Relaxed structures from a DFT study of S on Se's site in InSe (R3m)

They can include metastable forms and reference structures, such as a clean host or a free molecule. Learned potentials proposed many of the starting structures, and made any amorphous part.

A periodic cell (In24SSe23), relaxed in r2SCAN+rVV10:
48
Lattice="-8.0384 2.3205 -8.4174 -2.0096 -8.1217 -8.4174 -10.048 1.1602 8.4174" pbc="T T T"
In -10.048 -5.801 -14.075
Se -10.046 -3.481 -12.802
Se -6.052 -5.805 -9.726
Se -12.05 -2.332 -9.734
Se -8.052 -2.337 -9.729
S -10.05 -5.796 -9.575
In -12.032 -4.656 -8.456
In -16.065 -4.646 -8.457
In -10.051 -1.156 -8.457
In -8.072 -4.657 -8.449
In -16.072 -4.646 -5.668
In -12.05 -4.64 -5.664
In -8.042 -4.649 -5.658
In -4.018 -4.644 -5.665
In -14.065 -1.161 -5.671
In -10.047 -1.159 -5.667
In -6.027 -1.157 -5.663
Se -14.058 -5.802 -4.39
Se -10.048 -5.8 -4.37
Se -6.024 -5.803 -4.384
Se -16.073 -2.322 -4.396
Se -12.055 -2.318 -4.39
Se -8.035 -2.322 -4.392
Se -4.016 -2.323 -4.39
Se -14.063 1.158 -4.394
Se -10.046 1.157 -4.385
Se -6.023 1.163 -4.387
Se -12.064 -4.64 -1.309
Se -8.04 -4.644 -1.314
Se -14.068 -1.16 -1.312
Se -2.006 -1.156 -1.316
Se -10.034 -1.147 -1.308
Se -6.038 -1.149 -1.31
Se -16.075 2.313 -1.305
Se -12.039 2.317 -1.317
In -14.08 -3.482 -0.037
In -10.049 -3.478 -0.038
In -6.027 -3.485 -0.043
In -16.086 -0.012 -0.035
In -12.056 -0.001 -0.036
In -8.036 0.04 -0.036
In -4.02 -0.006 -0.035
In -10.05 -3.483 2.75
In -12.053 -0.002 2.754
In -8.035 0.011 2.754
In -4.016 0 2.753
Se -10.04 -1.162 4.026
In -10.045 1.159 8.387

A periodic cell (In24SSe23, charge -2), relaxed in r2SCAN+rVV10:
48
Lattice="-8.0384 2.3205 -8.4174 -2.0096 -8.1217 -8.4174 -10.048 1.1602 8.4174" pbc="T T T"
In -9.996 -5.776 -14.061
Se -9.979 -3.427 -12.844
S -10.043 -5.558 -9.795
Se -8.085 -2.273 -9.677
Se -12.137 -2.192 -9.66
Se -6.124 -5.828 -9.635
In -16.07 -4.655 -8.482
In -11.995 -4.6 -8.514
In -4.085 -4.669 -8.419
In -8.168 -4.639 -8.433
In -6.051 -1.153 -8.436
In -10.092 -1.133 -8.38
In -16.028 -4.666 -5.709
In -11.959 -4.707 -5.741
In -5.966 -1.147 -5.66
In -8.073 -4.66 -5.633
In -4.01 -4.639 -5.645
In -10.024 -1.154 -5.592
In -14.028 -1.107 -5.596
In -12.12 2.252 -5.542
Se -14.007 -5.866 -4.511
Se -6.021 -5.793 -4.372
Se -16.076 -2.356 -4.44
Se -12.041 -2.391 -4.426
Se -7.961 -2.302 -4.388
Se -3.916 -2.284 -4.45
Se -9.956 1.185 -4.354
Se -5.965 1.176 -4.391
Se -10.046 -5.708 -4.261
Se -13.811 0.953 -4.002
Se -10.189 -1.322 -1.621
Se -12.153 -4.689 -1.309
Se -8.019 -4.64 -1.279
Se -14.146 -1.209 -1.297
Se -16.119 2.331 -1.295
Se -12.022 2.342 -1.318
Se -2.121 -1.137 -1.215
Se -6.303 -0.996 -1.163
In -11.988 -0.072 -0.174
In -10.105 -3.464 -0.138
In -6.124 -3.31 0.032
In -0.06 -0.009 -0.005
In -4.223 -0.022 0.082
In -8.647 0.365 0.05
In -11.876 -0.058 2.608
In -9.988 -3.43 2.659
In -7.506 0.107 2.702
Se -9.821 -1.114 3.863

A periodic cell (In24SSe23), relaxed in r2SCAN+rVV10:
48
Lattice="-8.0384 2.3205 -8.4174 -2.0096 -8.1217 -8.4174 -10.048 1.1602 8.4174" pbc="T T T"
In -10.038 -5.797 -14.071
Se -10.048 -3.474 -12.796
Se -10.051 -5.8 -9.727
Se -6.033 -5.801 -9.712
Se -12.06 -2.32 -9.716
Se -8.041 -2.324 -9.714
In -16.07 -4.643 -8.433
In -12.055 -4.642 -8.442
In -8.046 -4.644 -8.438
In -10.051 -1.162 -8.442
In -12.02 -4.655 -5.651
In -4.033 -4.644 -5.65
In -10.046 -1.159 -5.653
In -6.034 -1.171 -5.655
In -8.07 -4.666 -5.649
In -16.062 -4.645 -5.644
In -14.06 -1.162 -5.643
S -10.046 -5.803 -4.524
Se -14.038 -5.8 -4.372
Se -6.045 -5.807 -4.371
Se -16.072 -2.322 -4.37
Se -12.043 -2.333 -4.37
Se -8.045 -2.34 -4.38
Se -4.019 -2.324 -4.375
Se -14.07 1.173 -4.379
Se -10.037 1.161 -4.375
Se -6.02 1.152 -4.377
Se -12.059 -4.641 -1.292
Se -8.039 -4.643 -1.29
Se -14.069 -1.159 -1.296
Se -10.046 -1.159 -1.292
Se -6.033 -1.165 -1.289
Se -2.013 -1.162 -1.301
Se -16.071 2.325 -1.295
Se -12.056 2.316 -1.295
In -14.071 -3.48 -0.022
In -10.048 -3.481 -0.019
In -6.028 -3.487 -0.016
In -16.081 0.003 -0.026
In -12.059 -0.003 -0.018
In -8.039 0.009 -0.019
In -4.02 -0.003 -0.024
In -10.041 -3.473 2.77
In -12.057 -0.001 2.77
In -8.04 0.035 2.769
In -4.013 -0.002 2.764
Se -10.036 -1.146 4.046
In -10.05 1.156 8.392

A periodic cell (In24SSe23, charge -2), relaxed in r2SCAN+rVV10:
48
Lattice="-8.0384 2.3205 -8.4174 -2.0096 -8.1217 -8.4174 -10.048 1.1602 8.4174" pbc="T T T"
In -10.079 -5.828 -14.137
Se -10.109 -3.533 -12.852
Se -5.936 -5.952 -10.003
Se -8.085 -2.19 -9.903
Se -9.789 -5.684 -9.558
Se -12.061 -2.356 -9.628
In -4.164 -4.679 -8.515
In -6.09 -1.207 -8.509
In -16.024 -4.642 -8.416
In -14.067 -1.169 -8.39
In -9.996 -1.184 -8.449
In -11.871 -4.679 -8.339
In -7.482 -4.375 -8.288
In -4.16 -4.704 -5.733
In -6.132 -1.259 -5.728
In -10.024 -1.2 -5.661
In -8.454 -4.818 -5.594
In -16.126 -4.664 -5.642
In -14.081 -1.172 -5.615
In -12.012 -4.75 -5.549
Se -4.086 -2.375 -4.462
Se -14.142 -5.849 -4.397
Se -6.116 -5.807 -4.38
Se -16.115 -2.327 -4.382
Se -12.05 -2.342 -4.381
Se -6.085 1.114 -4.44
Se -14.077 1.179 -4.397
Se -10.092 1.162 -4.445
Se -8.071 -2.34 -4.346
S -10.426 -6.007 -4.071
Se -12.045 -4.602 -1.298
Se -8.027 -4.639 -1.268
Se -14.065 -1.159 -1.33
Se -2.011 -1.182 -1.293
Se -16.004 2.333 -1.29
Se -6.068 -1.167 -1.219
Se -9.973 -1.103 -1.235
Se -11.955 2.356 -1.227
In -12.032 -6.95 -0.091
In -4.007 0.051 -0.078
In -10.05 -3.459 -0.022
In -12.06 -0.005 -0.045
In -7.987 0.138 0.086
In -12.111 -0.03 2.73
In -4.059 0.061 2.717
In -10.109 -3.514 2.756
In -8.12 0.102 2.888
Se -10.131 -1.211 4.024

A periodic cell (In64SSe63), relaxed in r2SCAN+rVV10:
128
Lattice="-16.0767 0 0 -8.0384 -13.9229 0 -8.0384 -4.641 16.8348" pbc="T T T"
In -24.113 -13.921 2.768
In -20.101 -13.921 2.765
In -16.074 -13.921 2.764
In -12.053 -13.923 2.766
In -22.109 -10.445 2.766
In -18.085 -10.44 2.763
In -14.067 -10.442 2.763
In -10.044 -10.443 2.766
In -20.094 -6.96 2.765
In -16.076 -6.959 2.763
In -12.056 -6.958 2.764
In -8.039 -6.959 2.764
In -18.085 -3.476 2.766
In -14.067 -3.474 2.766
In -10.047 -3.479 2.764
In -6.027 -3.479 2.764
Se -20.094 -11.601 4.035
Se -16.076 -11.601 4.035
Se -12.056 -11.602 4.034
Se -8.038 -11.606 4.045
Se -18.084 -8.121 4.035
Se -14.066 -8.121 4.033
Se -10.047 -8.122 4.035
Se -6.028 -8.123 4.034
Se -16.075 -4.64 4.034
Se -12.057 -4.638 4.035
Se -8.037 -4.64 4.036
Se -4.017 -4.64 4.036
Se -14.069 -1.157 4.044
Se -10.048 -1.158 4.033
Se -6.027 -1.16 4.035
Se -2.004 -1.157 4.042
Se -20.124 -13.925 7.123
Se -16.08 -13.924 7.124
Se -12.035 -13.925 7.123
Se -22.121 -10.465 7.125
Se -10.038 -10.46 7.125
Se -18.091 -10.446 7.122
Se -14.069 -10.445 7.119
Se -20.096 -6.962 7.125
Se -16.079 -6.963 7.12
Se -12.062 -6.961 7.126
Se -8.04 -6.962 7.122
Se -18.077 -3.46 7.123
Se -14.078 -3.46 7.127
Se -10.051 -3.48 7.122
Se -6.029 -3.481 7.123
S -24.117 -13.924 7.263
In -24.117 -16.199 8.394
In -26.088 -12.784 8.393
In -22.147 -12.786 8.397
In -18.101 -12.769 8.389
In -14.058 -12.767 8.386
In -20.107 -9.29 8.388
In -16.078 -9.284 8.391
In -12.054 -9.289 8.388
In -8.039 -9.281 8.396
In -18.083 -5.79 8.389
In -14.074 -5.792 8.39
In -10.048 -5.8 8.394
In -6.03 -5.801 8.395
In -12.058 -2.32 8.397
In -8.04 -2.322 8.394
In -4.018 -2.32 8.395
In -28.13 -16.239 11.18
In -24.115 -16.232 11.181
In -20.094 -16.243 11.182
In -16.076 -16.242 11.179
In -26.118 -12.764 11.18
In -22.111 -12.764 11.184
In -18.087 -12.764 11.174
In -14.064 -12.762 11.172
In -24.113 -9.281 11.181
In -20.098 -9.281 11.173
In -16.075 -9.28 11.175
In -12.057 -9.279 11.173
In -22.104 -5.801 11.179
In -18.085 -5.799 11.174
In -14.067 -5.799 11.175
In -10.047 -5.8 11.179
Se -16.074 -13.92 12.446
Se -12.056 -13.919 12.45
Se -18.086 -10.443 12.443
Se -14.065 -10.443 12.444
Se -10.049 -10.442 12.447
Se -20.092 -6.962 12.447
Se -16.076 -6.961 12.446
Se -12.058 -6.961 12.447
Se -18.083 -3.481 12.448
Se -14.069 -3.48 12.448
Se -6.025 -3.479 12.448
Se -24.115 -13.921 12.466
Se -20.096 -13.922 12.45
Se -22.103 -10.441 12.451
Se -8.036 -6.961 12.45
Se -10.045 -3.482 12.451
Se -28.136 -16.243 15.542
Se -24.117 -16.244 15.543
Se -20.097 -16.244 15.543
Se -16.078 -16.243 15.544
Se -26.127 -12.762 15.543
Se -22.106 -12.762 15.545
Se -18.087 -12.763 15.543
Se -14.069 -12.763 15.544
Se -24.116 -9.281 15.544
Se -20.097 -9.281 15.542
Se -16.078 -9.282 15.541
Se -12.059 -9.282 15.542
Se -22.107 -5.8 15.544
Se -18.087 -5.801 15.544
Se -14.068 -5.802 15.542
Se -10.05 -5.802 15.545
In -26.126 -15.082 16.813
In -22.106 -15.084 16.813
In -18.087 -15.083 16.815
In -14.068 -15.084 16.815
In -24.117 -11.601 16.813
In -20.095 -11.6 16.814
In -16.078 -11.601 16.814
In -12.058 -11.601 16.814
In -22.106 -8.12 16.815
In -18.087 -8.122 16.813
In -14.068 -8.121 16.813
In -10.049 -8.122 16.815
In -20.097 -4.639 16.815
In -16.076 -4.641 16.814
In -12.059 -4.64 16.815
In -8.039 -4.64 16.817

A periodic cell (In24SSe23), relaxed in HSE06:
48
Lattice="-8.0384 2.3205 -8.4174 -2.0096 -8.1217 -8.4174 -10.048 1.1602 8.4174" pbc="T T T"
In -10.047 -5.8 -14.078
Se -10.044 -3.48 -12.826
Se -6.054 -5.806 -9.702
Se -12.051 -2.333 -9.71
Se -8.054 -2.337 -9.705
S -10.051 -5.797 -9.552
In -12.033 -4.656 -8.453
In -16.067 -4.647 -8.454
In -10.053 -1.157 -8.454
In -8.074 -4.658 -8.446
In -16.072 -4.645 -5.67
In -12.049 -4.639 -5.667
In -8.041 -4.648 -5.66
In -4.017 -4.643 -5.668
In -14.064 -1.159 -5.674
In -10.045 -1.158 -5.669
In -6.025 -1.156 -5.666
Se -14.056 -5.801 -4.414
Se -10.046 -5.799 -4.394
Se -6.022 -5.802 -4.408
Se -16.071 -2.322 -4.42
Se -12.053 -2.317 -4.414
Se -8.033 -2.321 -4.416
Se -4.014 -2.322 -4.414
Se -14.062 1.159 -4.417
Se -10.044 1.157 -4.409
Se -6.021 1.163 -4.41
Se -12.066 -4.641 -1.286
Se -8.041 -4.644 -1.29
Se -14.069 -1.161 -1.289
Se -6.04 -1.15 -1.287
Se -2.008 -1.156 -1.292
Se -10.036 -1.148 -1.284
Se -16.076 2.312 -1.282
Se -12.041 2.317 -1.293
In -14.082 -3.483 -0.035
In -10.051 -3.479 -0.035
In -6.028 -3.486 -0.04
In -16.087 -0.013 -0.033
In -12.058 -0.002 -0.033
In -8.037 0.039 -0.034
In -4.022 -0.007 -0.032
In -10.049 -3.482 2.748
In -12.052 -0.002 2.752
In -8.034 0.013 2.751
In -4.014 0 2.751
Se -10.038 -1.161 4.002
In -10.047 1.158 8.39

A periodic cell (In24SSe23, charge -2), relaxed in HSE06:
48
Lattice="-8.0384 2.3205 -8.4174 -2.0096 -8.1217 -8.4174 -10.048 1.1602 8.4174" pbc="T T T"
In -10.006 -5.778 -14.062
Se -9.974 -3.432 -12.858
S -10.043 -5.542 -9.77
Se -8.089 -2.273 -9.657
Se -6.114 -5.837 -9.616
Se -12.137 -2.2 -9.638
In -16.07 -4.647 -8.477
In -12.006 -4.606 -8.513
In -4.086 -4.662 -8.417
In -8.156 -4.641 -8.433
In -6.057 -1.152 -8.434
In -10.095 -1.123 -8.383
In -16.024 -4.664 -5.706
In -11.948 -4.704 -5.744
In -5.967 -1.145 -5.658
In -8.081 -4.657 -5.635
In -4.005 -4.645 -5.643
In -10.024 -1.161 -5.597
In -14.022 -1.105 -5.6
In -12.107 2.256 -5.544
Se -13.994 -5.863 -4.534
Se -16.077 -2.347 -4.466
Se -3.915 -2.289 -4.473
Se -6.027 -5.787 -4.392
Se -12.04 -2.389 -4.443
Se -7.963 -2.303 -4.403
Se -9.959 1.171 -4.368
Se -5.97 1.181 -4.412
Se -10.044 -5.705 -4.27
Se -13.79 0.952 -4.024
Se -10.201 -1.332 -1.609
Se -12.158 -4.695 -1.286
Se -8.021 -4.637 -1.268
Se -14.15 -1.201 -1.277
Se -16.106 2.328 -1.283
Se -12.035 2.338 -1.302
Se -2.124 -1.123 -1.194
Se -6.308 -1.007 -1.151
In -11.99 -0.073 -0.171
In -10.109 -3.469 -0.136
In -6.126 -3.315 0.033
In -0.052 -0.019 -0.006
In -8.647 0.367 0.046
In -4.237 -0.028 0.084
In -11.87 -0.059 2.609
In -9.994 -3.42 2.659
In -7.503 0.109 2.706
Se -9.821 -1.111 3.853

A periodic cell (In24SSe23), relaxed in DD-RSH-CAM:
48
Lattice="-8.0384 2.3205 -8.4174 -2.0096 -8.1217 -8.4174 -10.048 1.1602 8.4174" pbc="T T T"
In -10.047 -5.8 -14.068
Se -10.044 -3.48 -12.815
Se -6.054 -5.806 -9.713
Se -12.052 -2.333 -9.721
Se -8.054 -2.337 -9.716
S -10.051 -5.797 -9.563
In -12.033 -4.656 -8.462
In -8.074 -4.658 -8.455
In -16.067 -4.647 -8.463
In -10.053 -1.156 -8.463
In -16.071 -4.645 -5.661
In -12.048 -4.639 -5.657
In -8.041 -4.648 -5.651
In -4.017 -4.643 -5.658
In -14.064 -1.159 -5.664
In -10.045 -1.158 -5.66
In -6.025 -1.156 -5.657
Se -14.055 -5.801 -4.403
Se -10.046 -5.799 -4.383
Se -6.022 -5.802 -4.398
Se -16.071 -2.322 -4.409
Se -12.053 -2.317 -4.403
Se -8.033 -2.321 -4.406
Se -4.014 -2.322 -4.403
Se -14.062 1.159 -4.407
Se -10.044 1.157 -4.398
Se -6.021 1.163 -4.4
Se -12.066 -4.641 -1.296
Se -8.041 -4.644 -1.301
Se -14.07 -1.161 -1.3
Se -6.04 -1.15 -1.298
Se -2.008 -1.156 -1.303
Se -10.036 -1.148 -1.295
Se -16.076 2.312 -1.293
Se -12.041 2.317 -1.304
In -14.082 -3.483 -0.044
In -10.051 -3.479 -0.044
In -6.028 -3.486 -0.05
In -16.087 -0.013 -0.042
In -12.058 -0.002 -0.042
In -8.037 0.039 -0.043
In -4.022 -0.007 -0.041
In -10.049 -3.482 2.758
In -12.052 -0.002 2.761
In -8.034 0.013 2.761
In -4.014 0 2.76
Se -10.037 -1.161 4.013
In -10.047 1.158 8.38

A periodic cell (In24SSe23, charge -2), relaxed in DD-RSH-CAM:
48
Lattice="-8.0384 2.3205 -8.4174 -2.0096 -8.1217 -8.4174 -10.048 1.1602 8.4174" pbc="T T T"
In -10.006 -5.778 -14.053
Se -9.973 -3.431 -12.849
S -10.044 -5.55 -9.777
Se -8.09 -2.273 -9.666
Se -6.115 -5.837 -9.625
Se -12.138 -2.201 -9.646
In -16.071 -4.647 -8.485
In -12.006 -4.609 -8.521
In -4.087 -4.662 -8.425
In -8.158 -4.642 -8.442
In -6.057 -1.152 -8.442
In -10.096 -1.122 -8.393
In -16.024 -4.664 -5.697
In -11.949 -4.705 -5.737
In -8.079 -4.659 -5.627
In -4.005 -4.643 -5.634
In -10.024 -1.161 -5.588
In -14.023 -1.106 -5.592
In -5.966 -1.145 -5.649
In -12.108 2.258 -5.537
Se -13.994 -5.864 -4.525
Se -16.077 -2.347 -4.456
Se -3.914 -2.289 -4.462
Se -6.025 -5.787 -4.382
Se -12.04 -2.389 -4.433
Se -7.962 -2.305 -4.394
Se -9.96 1.172 -4.359
Se -5.97 1.181 -4.403
Se -10.044 -5.711 -4.264
Se -13.797 0.956 -4.018
Se -10.195 -1.326 -1.615
Se -12.158 -4.694 -1.295
Se -8.021 -4.636 -1.278
Se -14.149 -1.2 -1.286
Se -16.107 2.328 -1.292
Se -12.036 2.34 -1.313
Se -2.125 -1.122 -1.205
Se -6.31 -1.006 -1.162
In -11.989 -0.07 -0.178
In -10.108 -3.468 -0.145
In -6.126 -3.315 0.023
In -0.053 -0.019 -0.015
In -8.641 0.365 0.039
In -4.237 -0.028 0.075
In -11.87 -0.059 2.617
In -9.993 -3.42 2.668
In -7.505 0.108 2.713
Se -9.817 -1.11 3.861
